Computed properties of ZrCo4Sn (F-43m)

ZrCo4Sn was derived from ZrNi4Sn (F-43m) by replacing Ni by Co.

The geometry is from r2SCAN (our DFT code, 500 eV cutoff) under symmetry constraints. Values from the hybrid HSE06 (our DFT code) and PBEsol (our DFT code) follow a separate relaxation.

Computing times, on virtual CPUs of a shared AMD EPYC server
Method | k-points | One run
r2SCAN (our DFT code) | 9×9×9 | 62 s on 1 CPU
PBEsol (our DFT code) | 9×9×9 | 40 s on 1 CPU
r2SCAN (GPAW, second run) | 9×9×9 | not given
HSE06 (our DFT code) | 7×7×7 | 80 s on 8 CPUs
PBEsol+DMFT (w2dynamics) | 16×16×16 | not given
One run is the wall time to compute the 6-atom cell from scratch, at fixed geometry with those k-points, plus any analysis of its bands, orbitals and charges, which differs between methods. DMFT's k-points and times are for primitive cells, which can have fewer atoms, and one run covers its bands and all the iterations of its loop.

r2SCAN tends to overstate a metal's moments. HSE06 tends to make a metal's bands too wide and its moments too large, so a GGA is often nearer to measurement. The density of states is a broadened average over interpolated bands, and can be 20% or more from the value at the Fermi level itself. Bulk ZrCo4Sn was computed with parallel spins. At its relaxed geometry under PBEsol, the lower of two antiparallel starts ends within 15 meV per magnetic atom, so the true order is left open. That test may not hold for r2SCAN, which finds much larger moments.

The crystal is cubic (F-43m). Its primitive cell in POSCAR format:
ZrCo4Sn
1.0
0 3.4695 3.4695
3.4695 0 3.4695
3.4695 3.4695 0
Co Zr Sn
4 1 1
Direct
0.3735 0.8795 0.3735
0.3735 0.3735 0.8795
0.3735 0.3735 0.3735
0.8795 0.3735 0.3735
0 0 0
0.75 0.75 0.75

At 0 K, r2SCAN finds no imaginary vibration at the zone centre, though HSE06 finds it unstable against strain.

Formation energy (eV/atom): r2SCAN gives −0.185, HSE06 gives −0.300, PBEsol gives −0.250
Spin moment per atom (μB): r2SCAN gives 1.01, HSE06 gives 1.03, PBEsol gives 0.51
Volume per atom (Å³): r2SCAN gives 13.92, HSE06 gives 14.71, PBEsol gives 13.13
Bulk modulus (GPa): PBEsol gives 190
Density of states at E_F (states/eV per atom): r2SCAN gives 0.92, HSE06 gives 0.20, PBEsol gives 1.40
Shear modulus (GPa): PBEsol gives 55

It has no band gap in r2SCAN, and the states at the Fermi level are mainly Co d. It has none in HSE06 either. Dynamical mean-field theory (PBEsol+DMFT in w2dynamics; U = 7.3 eV and J = 0.88 eV on Co d) describes the paramagnet at 600 K. Such results depend on U and J. The paramagnet is a Fermi liquid. It has a mass enhancement of 1.7 and no large unscreened d moment.